Crystal record: CaZnAl4 (F-43m)

This crystal was derived from CaMgAl4 (F-43m) by replacing Mg by Zn.

Our DFT code relaxed the cell in r2SCAN, with our DFT code's soft PAW datasets, plane waves to 500 eV, Gaussian smearing of 0.1 eV. A copy was also relaxed with PBEsol (our DFT code) and the machine-learned potential PET-OMAD-S.

Computing times, on virtual CPUs of a shared AMD EPYC server
Method | k-points | One run
r2SCAN (our DFT code) | 8×8×8 | 22 s on 1 CPU
PBEsol (our DFT code) | 8×8×8 | 14 s on 1 CPU
mBEEF (VASP) | 8×8×8 | not given
revTPSS (VASP) | 8×8×8 | not given
HSE06 (our DFT code) | 7×7×7 | 37 s on 4 CPUs
PET-OMAD-S | n/a | under 1 s on 1 CPU
One run is the wall time to compute the 6-atom cell from scratch, at fixed geometry with those k-points, plus any analysis of its bands, orbitals and charges, which differs between methods.

The plasma energy is the unscreened one, from the bands' slopes on the Fermi surface, which was sampled on a fine grid of its own, and not on the k-mesh. It is not the plasmon's energy, which is shifted by transitions between bands. Among metals that have been measured, Drude fits to optical data mostly come within 10% of such values for simple and noble metals. They are up to about 40% lower for transition metals and their compounds, and lower still for strongly correlated ones. The product ρλ of resistivity and mean free path follows from the Fermi surface alone, which was sampled on a fine grid of its own, and not on the k-mesh. It assumes one mean free path λ for all electrons, and gives neither ρ nor λ by itself. The smaller it is, the less resistivity a thin film's or wire's surfaces add. As a guide to real films it is rough: among metals that have been measured, fits to resistivity against thickness match it for some, and are larger for most, at times tenfold.

Method | Formation energy (eV/atom) | Volume per atom (Å³) | Drude plasma energy (mean over directions), in eV | Resistivity times mean free path, ρλ (mean over directions), in 10⁻¹⁶ Ω m²
r2SCAN | −0.014 | 19.48 | 6.26 | 11.5
PBEsol | −0.023 | 19.33 | 6.09 | 11.2
PET-OMAD-S | −0.027 | 19.22 | n/a | n/a

It has no band gap in r2SCAN, and the states at the Fermi level are mainly Al p. It has none in HSE06 either.

At 0 K, PBEsol finds it unstable against strain.

Cubic, F-43m (No. 216), with a = 7.761 Å
Zn 4c (1/4, 1/4, 1/4)
Al 16e (0.125, 0.125, 0.625)
Ca 4a (0, 0, 0)